Relaxed structures: Pt3Ni5Si4

Biaxial strain was applied to Pt3Ni5Si4 in the (10-10) plane. Positive strain is tensile. Indices refer to the conventional cell of the ordered crystal (P3m1). The atoms and the rest of the lattice relaxed, so that the only stress is the imposed one.

Pt3Ni5Si4 (P3m1), +0.75% biaxial strain in the (10-10) plane, relaxed in PBEsol (VASP):
{"group": "Cm", "cell": {"a": 6.71, "b": 3.934, "c": 11.249, "beta": 90.07}, "sites": [["Ni", "2a", 0.002, 0, 0.4835], ["Ni", "2a", 0.0028, 0, 0.0084], ["Ni", "2a", 0.1638, 0.5, 0.5912], ["Ni", "2a", 0.1658, 0.5, 0.1245], ["Ni", "2a", 0.3355, 0, 0.377], ["Pt", "2a", 0.3339, 0, 0.8623], ["Pt", "2a", 0.4966, 0.5, 0.7162], ["Pt", "2a", 0.499, 0.5, 0.2512], ["Si", "2a", 0.1691, 0.5, 0.9245], ["Si", "2a", 0.17, 0.5, 0.3891], ["Si", "2a", 0.3299, 0, 0.6248], ["Si", "2a", 0.3317, 0, 0.1473]]}

Pt3Ni5Si4 (P3m1), +1.5% biaxial strain in the (10-10) plane, relaxed in PBEsol (VASP):
{"group": "Cm", "cell": {"a": 6.662, "b": 3.963, "c": 11.333, "beta": 90.13}, "sites": [["Ni", "2a", 0.1623, 0.5, 0.625], ["Ni", "2a", 0.3349, 0, 0.8765], ["Ni", "2a", 0.3391, 0, 0.4089], ["Ni", "2a", 0.4946, 0.5, 0.9918], ["Ni", "2a", 0.4955, 0.5, 0.5175], ["Pt", "2a", 0.0023, 0, 0.7497], ["Pt", "2a", 0.0067, 0, 0.2845], ["Pt", "2a", 0.1658, 0.5, 0.1385], ["Si", "2a", 0.1698, 0.5, 0.8502], ["Si", "2a", 0.1735, 0.5, 0.3736], ["Si", "2a", 0.3268, 0, 0.6089], ["Si", "2a", 0.3288, 0, 0.075]]}

Pt3Ni5Si4 (P3m1), +2.25% biaxial strain in the (10-10) plane, relaxed in PBEsol (VASP):
{"group": "Cm", "cell": {"a": 6.617, "b": 3.992, "c": 11.417, "beta": 90.15}, "sites": [["Ni", "2a", 0.1603, 0.5, 0.6267], ["Ni", "2a", 0.3355, 0, 0.8774], ["Ni", "2a", 0.3417, 0, 0.409], ["Ni", "2a", 0.4924, 0.5, 0.9918], ["Ni", "2a", 0.4929, 0.5, 0.5183], ["Pt", "2a", 0.0036, 0, 0.7505], ["Pt", "2a", 0.0099, 0, 0.285], ["Pt", "2a", 0.1656, 0.5, 0.1392], ["Si", "2a", 0.171, 0.5, 0.8483], ["Si", "2a", 0.1765, 0.5, 0.372], ["Si", "2a", 0.3237, 0, 0.6071], ["Si", "2a", 0.3269, 0, 0.0746]]}

Pt3Ni5Si4 (P3m1), +2.25% biaxial strain in the (10-10) plane, other dimensions held, relaxed in PBEsol (VASP):
{"group": "Cm", "cell": {"a": 6.763, "b": 3.992, "c": 11.417, "beta": 90.0}, "sites": [["Ni", "2a", 0.1629, 0.5, 0.6277], ["Ni", "2a", 0.3352, 0, 0.8776], ["Ni", "2a", 0.3375, 0, 0.408], ["Ni", "2a", 0.4956, 0.5, 0.5194], ["Ni", "2a", 0.4963, 0.5, 0.9937], ["Pt", "2a", 0.0027, 0, 0.7516], ["Pt", "2a", 0.005, 0, 0.2856], ["Pt", "2a", 0.166, 0.5, 0.1391], ["Si", "2a", 0.1694, 0.5, 0.8461], ["Si", "2a", 0.1715, 0.5, 0.3694], ["Si", "2a", 0.3278, 0, 0.6064], ["Si", "2a", 0.3301, 0, 0.0753]]}
